GdAu4Al8Si (I4/mmm)

The starting structure is that of SmAu4Al8Si (I4/mmm), with Sm replaced by Gd.

Method
VASP relaxed the atoms and the lattice in PBE+U, with PBE PAW potentials (Al, Si, Gd, Au), a 520 eV cutoff, Gaussian smearing of 0.1 eV, U = 6 eV on Gd f and 4×4×4 k-points along the computed cell's own vectors. The spins are collinear and spin–orbit coupling is left out, so no moment has an orbital part. An atom's moment is the part within a sphere round it, so the atoms' moments needn't add up to the cell's. In a test, a search of spin orders like the one below ended with antiparallel spins for three in four known antiferromagnets, and with parallel ones for seven in eight ferromagnets.

Computing times, on virtual CPUs of a shared server
Method | k-points | Work | Runs | Total CPU time
PBE+U (VASP) | 4×4×4 | 1 cell of 28 atoms, relaxed | 5 | 7.5 h
A total includes any relaxation, mostly from another method's geometry, and further runs for band edges, spin states, other properties or references, whose cells and meshes can differ.

The PBE+U formation energy is against the pure elements, each relaxed by the same method, and has no fitted corrections. In a test on known compounds, such values lay typically 0.05 eV per atom from measured enthalpies, and over 0.18 in one case of ten. It doesn't show whether the crystal is stable against other compounds.

Structure
The crystal is tetragonal (I4/mmm). Its 28-atom cell in fractional coordinates:
a, b, c = 6.02, 6.02, 15.082 Å; α, β, γ = 101.51°, 78.49°, 90°
Al 0.9054 0.5902 0.6848
Al 0.0946 0.4098 0.3152
Al 0.4098 0.0946 0.6848
Al 0.9054 0.0946 0.6848
Al 0.5902 0.4098 0.3152
Al 0.5902 0.9054 0.3152
Al 0.0946 0.9054 0.3152
Al 0.4098 0.5902 0.6848
Al 0.8026 0.6965 0.894
Al 0.1974 0.3035 0.106
Al 0.3035 0.1974 0.894
Al 0.8026 0.1974 0.894
Al 0.6965 0.3035 0.106
Al 0.6965 0.8026 0.106
Al 0.1974 0.8026 0.106
Al 0.3035 0.6965 0.894
Si 0.2917 0.7083 0.4166
Si 0.7083 0.2917 0.5834
Gd 0.75 0.75 0.5
Gd 0.25 0.25 0.5
Au 0.2073 0.7927 0.5854
Au 0.7927 0.2073 0.4146
Au 0 0 0
Au 0.6056 0.8944 0.7887
Au 0.3944 0.1056 0.2113
Au 0.1056 0.3944 0.7887
Au 0.8944 0.6056 0.2113
Au 0.5 0.5 0

Spin moments in μB, in the same order of atoms:
PBE+U: 0.00 0.00 0.00 0.00 0.00 0.00 0.00 0.00 0.00 0.00 0.00 0.00 0.00 0.00 0.00 0.00 0.00 0.00 6.92 −6.92 0.00 0.00 0.00 0.00 0.00 0.00 0.00 0.00

Results
Net spin moment of the 28-atom cell: PBE+U gives 0.00 μB
Formation energy: PBE+U gives −0.502 eV/atom
Volume: PBE+U gives 18.73 Å³ per atom

In PBE+U the state given has antiparallel spins that cancel, and no gap or one of under 0.1 eV. Its spins started with sizes of 7 μB on Gd. The crystal was first relaxed from a start with parallel spins, and one other pattern of signs was then tried at that geometry. That lay 1 meV per atom of Gd below the first state, so it was relaxed in its turn and is the one given. The first had parallel spins, with a net moment of 14.24 μB for this cell. So small a difference leaves the true order open. The relaxation kept the symmetry of the atoms and their starting spins. Any distortions of under 0.02 Å were then averaged out.

Experiment
The measured lattice constant a is 5.9788 Å (Latturner, n.d.), while PBE+U gives 6.020 Å. The measured lattice constant c is 28.627 Å (Latturner, n.d.), while PBE+U gives 28.938 Å.